Relaxed structures: AgCu2Sn

In AgCu2Sn, one Sn atom in 8 was replaced by Ge, Cd or In. All runs used one cell of 32 atoms, in which the atoms and the lattice relaxed.

AgCu2Sn (P-6m2), relaxed in r2SCAN (VASP):
{"group": "P-6m2", "cell": {"a": 4.1, "c": 4.878}, "sites": [["Ag", "1f", "2/3", "1/3", 0.5], ["Cu", "2h", "1/3", "2/3", 0.251], ["Sn", "1a", 0, 0, 0]]}

AgCu2Sn (P-6m2), relaxed in PBEsol (VASP):
{"group": "P-6m2", "cell": {"a": 4.066, "c": 4.847}, "sites": [["Ag", "1d", "1/3", "2/3", 0.5], ["Cu", "2i", "2/3", "1/3", 0.2518], ["Sn", "1a", 0, 0, 0]]}

Ge substituting for Sn in AgCu2Sn (P-6m2), 1 in 8, relaxed in r2SCAN (VASP):
{"group": "P-6m2", "cell": {"a": 8.141, "c": 9.773}, "sites": [["Ag", "2i", "2/3", "1/3", 0.2308], ["Ag", "6n", 0.1679, 0.3359, 0.2547], ["Cu", "2h", "1/3", "2/3", 0.1244], ["Cu", "2h", "1/3", "2/3", 0.3747], ["Cu", "6n", 0.311, 0.1555, 0.1234], ["Cu", "6n", 0.3392, 0.1696, 0.3731], ["Ge", "1a", 0, 0, 0], ["Sn", "1b", 0, 0, 0.5], ["Sn", "3j", 0.5029, 0.0057, 0], ["Sn", "3k", 0.0004, 0.5002, 0.5]]}

Ge substituting for Sn in AgCu2Sn (P-6m2), 1 in 8, relaxed in PBEsol (VASP):
{"group": "P-6m2", "cell": {"a": 8.075, "c": 9.703}, "sites": [["Ag", "2i", "2/3", "1/3", 0.2302], ["Ag", "6n", 0.1679, 0.3359, 0.255], ["Cu", "2h", "1/3", "2/3", 0.1247], ["Cu", "2h", "1/3", "2/3", 0.3744], ["Cu", "6n", 0.3109, 0.1554, 0.1238], ["Cu", "6n", 0.34, 0.17, 0.3726], ["Ge", "1a", 0, 0, 0], ["Sn", "1b", 0, 0, 0.5], ["Sn", "3j", 0.503, 0.006, 0], ["Sn", "3k", 0.0006, 0.5003, 0.5]]}

Cd substituting for Sn in AgCu2Sn (P-6m2), 1 in 8, relaxed in r2SCAN (VASP):
{"group": "P-6m2", "cell": {"a": 8.23, "c": 9.689}, "sites": [["Ag", "2i", "2/3", "1/3", 0.2605], ["Ag", "6n", 0.1653, 0.3305, 0.2448], ["Cd", "1a", 0, 0, 0], ["Cu", "2h", "1/3", "2/3", 0.126], ["Cu", "2h", "1/3", "2/3", 0.3744], ["Cu", "6n", 0.3291, 0.1646, 0.3746], ["Cu", "6n", 0.3409, 0.1705, 0.1253], ["Sn", "1b", 0, 0, 0.5], ["Sn", "3j", 0.002, 0.501, 0], ["Sn", "3k", 0.5003, 0.0006, 0.5]]}

Cd substituting for Sn in AgCu2Sn (P-6m2), 1 in 8, relaxed in PBEsol (VASP):
{"group": "P-6m2", "cell": {"a": 8.157, "c": 9.626}, "sites": [["Ag", "2i", "2/3", "1/3", 0.2585], ["Ag", "6n", 0.1654, 0.3309, 0.2454], ["Cd", "1a", 0, 0, 0], ["Cu", "2h", "1/3", "2/3", 0.1261], ["Cu", "2h", "1/3", "2/3", 0.3739], ["Cu", "6n", 0.3297, 0.1649, 0.3742], ["Cu", "6n", 0.3394, 0.1697, 0.1255], ["Sn", "1b", 0, 0, 0.5], ["Sn", "3j", 0.0014, 0.5007, 0], ["Sn", "3k", 0.5003, 0.0006, 0.5]]}

In substituting for Sn in AgCu2Sn (P-6m2), 1 in 8, relaxed in r2SCAN (VASP):
{"group": "P-6m2", "cell": {"a": 8.227, "c": 9.71}, "sites": [["Ag", "2i", "2/3", "1/3", 0.2571], ["Ag", "6n", 0.1661, 0.3322, 0.2472], ["Cu", "2h", "1/3", "2/3", 0.1258], ["Cu", "2h", "1/3", "2/3", 0.3748], ["Cu", "6n", 0.3304, 0.1652, 0.3746], ["Cu", "6n", 0.3384, 0.1692, 0.1254], ["In", "1a", 0, 0, 0], ["Sn", "1b", 0, 0, 0.5], ["Sn", "3j", 0.0012, 0.5006, 0], ["Sn", "3k", 0.5005, 0.0009, 0.5]]}

In substituting for Sn in AgCu2Sn (P-6m2), 1 in 8, relaxed in PBEsol (VASP):
{"group": "P-6m2", "cell": {"a": 8.155, "c": 9.651}, "sites": [["Ag", "2i", "2/3", "1/3", 0.2557], ["Ag", "6n", 0.1662, 0.3323, 0.2475], ["Cu", "2h", "1/3", "2/3", 0.126], ["Cu", "2h", "1/3", "2/3", 0.3743], ["Cu", "6n", 0.331, 0.1655, 0.3742], ["Cu", "6n", 0.3376, 0.1688, 0.1257], ["In", "1a", 0, 0, 0], ["Sn", "1b", 0, 0, 0.5], ["Sn", "3j", 0.0007, 0.5004, 0], ["Sn", "3k", 0.5004, 0.0008, 0.5]]}
